Relaxed structures: Y2H6P3F3

One point defect at a time was put into Y2H6P3F3: H vacancy; F vacancy; P interstitial. The perfect cell has 42 atoms. Its lattice was held, and the atoms relaxed.

Y2H6P3F3 (P321), relaxed in PBE:
{"group": "P321", "cell": {"a": 6.725, "c": 5.977}, "sites": [["F", "3f", 0, 0.467, 0.5], ["H", "6g", 0.1183, 0.8478, 0.869], ["P", "3e", 0, 0.6437, 0], ["Y", "2d", "1/3", "2/3", 0.321]]}

A neutral H vacancy in Y2H6P3F3 (P321), 42-atom cell, spin-polarized, relaxed in PBE:
41
Lattice="3.3625 5.824 -5.9774 3.3625 -5.824 -5.9774 -6.725 0 -5.9774" pbc="T T T"
H -0.105 -1.579 -14.647
H 1.433 0.656 -14.624
H -1.202 0.924 -14.648
P -1.189 -2.074 -13.86
P 2.408 -0.012 -13.823
P -1.129 2.093 -13.828
H -1.299 -0.88 -13.085
H 1.431 -0.69 -13.032
H -0.114 1.55 -12.984
Y 3.372 1.951 -11.904
F -1.793 -3.111 -10.89
F 1.582 -2.722 -10.881
F -3.108 0.011 -10.905
F 3.629 0 -10.863
F -1.794 3.093 -10.869
F 1.584 2.666 -10.773
Y -3.323 -1.91 -9.817
Y 3.363 -1.936 -9.801
Y -0.003 3.866 -9.781
H 1.501 0.778 -8.771
H -1.165 0.771 -8.557
P 2.141 -3.705 -7.875
P -4.326 0.028 -7.914
P 2.349 0.014 -7.917
P -1.17 2.021 -7.862
P 2.183 3.786 -7.88
P -1.301 -2.143 -7.798
H 1.258 -0.621 -7.243
H 3.216 -4.23 -7.094
H -5.263 -0.699 -7.12
H 2.126 4.983 -7.106
H -0.074 1.666 -7.019
H -1.679 -1.095 -6.895
Y -3.354 1.932 -5.961
Y 3.357 1.953 -5.98
F 1.591 -2.716 -4.852
F -3.173 -0.007 -4.872
F 1.58 2.72 -4.896
H -0.094 -1.583 -2.711
H 1.388 0.715 -2.675
H -1.358 0.932 -2.68

A neutral F vacancy in Y2H6P3F3 (P321), 42-atom cell, spin-polarized, relaxed in PBE:
41
Lattice="3.3625 5.824 -5.9774 3.3625 -5.824 -5.9774 -6.725 0 -5.9774" pbc="T T T"
H 1.469 0.733 -14.714
H -0.109 -1.715 -14.636
H -1.297 0.875 -14.634
P 2.364 0.008 -13.871
P -1.182 2.069 -13.859
P -1.212 -2.136 -13.831
H -1.257 -0.917 -13.089
H 1.326 -0.618 -13.116
H -0.077 1.585 -13.097
Y -3.323 1.925 -11.931
F -3.126 -0.014 -10.868
F 3.604 0.034 -10.914
F -1.799 -3.129 -10.809
F 1.59 2.7 -10.846
F -1.75 3.004 -10.783
Y -3.376 -1.939 -9.801
Y 3.451 -1.885 -9.829
Y 0.017 3.825 -9.713
H -0.174 -1.449 -8.626
H 1.423 0.654 -8.638
H -1.275 1 -8.485
P 2.037 -3.722 -8.114
P -1.243 -2.001 -7.856
P -4.346 0.007 -7.878
P 2.427 -0.011 -7.872
P 2.224 3.76 -7.86
P -1.144 2.147 -7.631
H 3.084 -4.195 -7.253
H 1.484 -0.737 -7.083
H 2.096 4.95 -7.083
H -1.41 -0.839 -7.045
H -5.241 -0.73 -7.044
H -0.028 1.591 -6.936
Y -0.008 -3.851 -6.025
Y -3.427 1.85 -5.902
F 1.606 -2.743 -4.962
F -3.164 -0.091 -4.87
F 1.632 2.737 -4.889
H -1.417 0.854 -2.823
H -0.074 -1.549 -2.682
H 1.33 0.684 -2.593

A neutral P interstitial in Y2H6P3F3 (P321), 42-atom cell, spin-polarized, relaxed in PBE:
43
Lattice="3.3625 5.824 -5.9774 3.3625 -5.824 -5.9774 -6.725 0 -5.9774" pbc="T T T"
H -1.536 1.061 -14.934
H 1.464 0.838 -14.536
P -1.348 2.101 -13.97
P 2.39 0.087 -13.751
P -1.242 -1.989 -13.675
H -1.176 -0.623 -13.265
H -0.292 1.427 -13.293
H 1.368 -0.506 -12.946
Y -3.366 1.997 -11.887
Y -0.016 -3.879 -11.76
Y 3.362 2.02 -11.829
F -1.388 2.759 -11.092
F 1.494 -2.603 -10.756
F 3.564 0.032 -10.81
F -3.135 0.061 -10.794
F -1.79 -3.049 -10.725
F 1.624 2.792 -10.708
Y 3.365 -1.939 -9.794
Y -3.382 -1.849 -9.717
Y -0.066 3.873 -9.684
H -3.323 2.557 -9.459
P -3.233 3.993 -9.331
H 1.57 0.749 -8.66
H -1.413 0.977 -8.561
H -0.2 -1.535 -8.545
P 2.143 -3.692 -7.833
P 2.439 0.004 -7.804
P -4.358 0.112 -7.798
P 2.106 3.83 -7.759
P -1.274 -2.021 -7.738
P -1.189 2.084 -7.689
H 1.369 -0.637 -7.11
H 3.211 -4.194 -7.031
H -1.358 -0.825 -6.963
H -5.369 -0.546 -7.033
H -0.073 1.48 -7.032
H 1.894 4.968 -6.925
F 1.306 2.521 -4.974
F 1.578 -2.572 -4.887
F -3.184 0.02 -4.769
H 1.426 0.836 -2.616
H -1.338 0.926 -2.613
H -0.22 -1.372 -2.54
